Relaxed structures: In3NAs2

Hydrostatic pressure was applied to In3NAs2. The atoms and the lattice relaxed at each pressure.

In3NAs2 (P3m1), at 1 GPa, relaxed in r2SCAN (VASP):
{"group": "P3m1", "cell": {"a": 4.032, "c": 20.079}, "sites": [["As", "1a", 0, 0, 0.6076], ["As", "1b", "1/3", "2/3", 0.2899], ["As", "1b", "1/3", "2/3", 0.7897], ["As", "1c", "2/3", "1/3", 0.9719], ["In", "1a", 0, 0, 0.0257], ["In", "1a", 0, 0, 0.4763], ["In", "1b", "1/3", "2/3", 0.1595], ["In", "1b", "1/3", "2/3", 0.6598], ["In", "1c", "2/3", "1/3", 0.343], ["In", "1c", "2/3", "1/3", 0.8428], ["N", "1a", 0, 0, 0.1331], ["N", "1c", "2/3", "1/3", 0.4508]]}

In3NAs2 (P3m1), at 1 GPa, relaxed in PBEsol (Quantum ESPRESSO):
{"group": "P3m1", "cell": {"a": 4.004, "c": 20.08}, "sites": [["As", "1a", 0, 0, 0.6067], ["As", "1b", "1/3", "2/3", 0.2894], ["As", "1b", "1/3", "2/3", 0.7893], ["As", "1c", "2/3", "1/3", 0.9718], ["In", "1a", 0, 0, 0.0267], ["In", "1a", 0, 0, 0.4755], ["In", "1b", "1/3", "2/3", 0.159], ["In", "1b", "1/3", "2/3", 0.6599], ["In", "1c", "2/3", "1/3", 0.3437], ["In", "1c", "2/3", "1/3", 0.8433], ["N", "1a", 0, 0, 0.1335], ["N", "1c", "2/3", "1/3", 0.4509]]}

In3NAs2 (P3m1), at 2 GPa, relaxed in r2SCAN (VASP):
{"group": "P3m1", "cell": {"a": 4.012, "c": 20.013}, "sites": [["As", "1a", 0, 0, 0.6073], ["As", "1b", "1/3", "2/3", 0.2898], ["As", "1b", "1/3", "2/3", 0.7895], ["As", "1c", "2/3", "1/3", 0.9718], ["In", "1a", 0, 0, 0.0259], ["In", "1a", 0, 0, 0.4762], ["In", "1b", "1/3", "2/3", 0.1595], ["In", "1b", "1/3", "2/3", 0.6598], ["In", "1c", "2/3", "1/3", 0.3431], ["In", "1c", "2/3", "1/3", 0.8429], ["N", "1a", 0, 0, 0.1334], ["N", "1c", "2/3", "1/3", 0.451]]}

In3NAs2 (P3m1), at 2 GPa, relaxed in PBEsol (Quantum ESPRESSO):
{"group": "P3m1", "cell": {"a": 3.983, "c": 20.015}, "sites": [["As", "1a", 0, 0, 0.6064], ["As", "1b", "1/3", "2/3", 0.2892], ["As", "1b", "1/3", "2/3", 0.7891], ["As", "1c", "2/3", "1/3", 0.9718], ["In", "1a", 0, 0, 0.0269], ["In", "1a", 0, 0, 0.4754], ["In", "1b", "1/3", "2/3", 0.159], ["In", "1b", "1/3", "2/3", 0.66], ["In", "1c", "2/3", "1/3", 0.3438], ["In", "1c", "2/3", "1/3", 0.8435], ["N", "1a", 0, 0, 0.1338], ["N", "1c", "2/3", "1/3", 0.4512]]}

In3NAs2 (P3m1), at 3 GPa, relaxed in r2SCAN (VASP):
{"group": "P3m1", "cell": {"a": 3.993, "c": 19.951}, "sites": [["As", "1a", 0, 0, 0.607], ["As", "1b", "1/3", "2/3", 0.2896], ["As", "1b", "1/3", "2/3", 0.7893], ["As", "1c", "2/3", "1/3", 0.9717], ["In", "1a", 0, 0, 0.026], ["In", "1a", 0, 0, 0.4761], ["In", "1b", "1/3", "2/3", 0.1594], ["In", "1b", "1/3", "2/3", 0.6599], ["In", "1c", "2/3", "1/3", 0.3432], ["In", "1c", "2/3", "1/3", 0.843], ["N", "1a", 0, 0, 0.1336], ["N", "1c", "2/3", "1/3", 0.4512]]}

In3NAs2 (P3m1), at 3 GPa, relaxed in PBEsol (Quantum ESPRESSO):
{"group": "P3m1", "cell": {"a": 3.963, "c": 19.956}, "sites": [["As", "1a", 0, 0, 0.6061], ["As", "1b", "1/3", "2/3", 0.289], ["As", "1b", "1/3", "2/3", 0.7889], ["As", "1c", "2/3", "1/3", 0.9717], ["In", "1a", 0, 0, 0.0271], ["In", "1a", 0, 0, 0.4753], ["In", "1b", "1/3", "2/3", 0.159], ["In", "1b", "1/3", "2/3", 0.66], ["In", "1c", "2/3", "1/3", 0.3439], ["In", "1c", "2/3", "1/3", 0.8436], ["N", "1a", 0, 0, 0.1341], ["N", "1c", "2/3", "1/3", 0.4514]]}

In3NAs2 (P3m1), at 4 GPa, relaxed in r2SCAN (VASP):
{"group": "P3m1", "cell": {"a": 3.975, "c": 19.894}, "sites": [["As", "1a", 0, 0, 0.6067], ["As", "1b", "1/3", "2/3", 0.2894], ["As", "1b", "1/3", "2/3", 0.7891], ["As", "1c", "2/3", "1/3", 0.9716], ["In", "1a", 0, 0, 0.0261], ["In", "1a", 0, 0, 0.476], ["In", "1b", "1/3", "2/3", 0.1594], ["In", "1b", "1/3", "2/3", 0.6599], ["In", "1c", "2/3", "1/3", 0.3433], ["In", "1c", "2/3", "1/3", 0.8431], ["N", "1a", 0, 0, 0.1339], ["N", "1c", "2/3", "1/3", 0.4514]]}

In3NAs2 (P3m1), at 4 GPa, relaxed in PBEsol (Quantum ESPRESSO):
{"group": "P3m1", "cell": {"a": 3.944, "c": 19.902}, "sites": [["As", "1a", 0, 0, 0.6057], ["As", "1b", "1/3", "2/3", 0.2888], ["As", "1b", "1/3", "2/3", 0.7887], ["As", "1c", "2/3", "1/3", 0.9716], ["In", "1a", 0, 0, 0.0273], ["In", "1a", 0, 0, 0.4751], ["In", "1b", "1/3", "2/3", 0.159], ["In", "1b", "1/3", "2/3", 0.6601], ["In", "1c", "2/3", "1/3", 0.344], ["In", "1c", "2/3", "1/3", 0.8437], ["N", "1a", 0, 0, 0.1343], ["N", "1c", "2/3", "1/3", 0.4516]]}
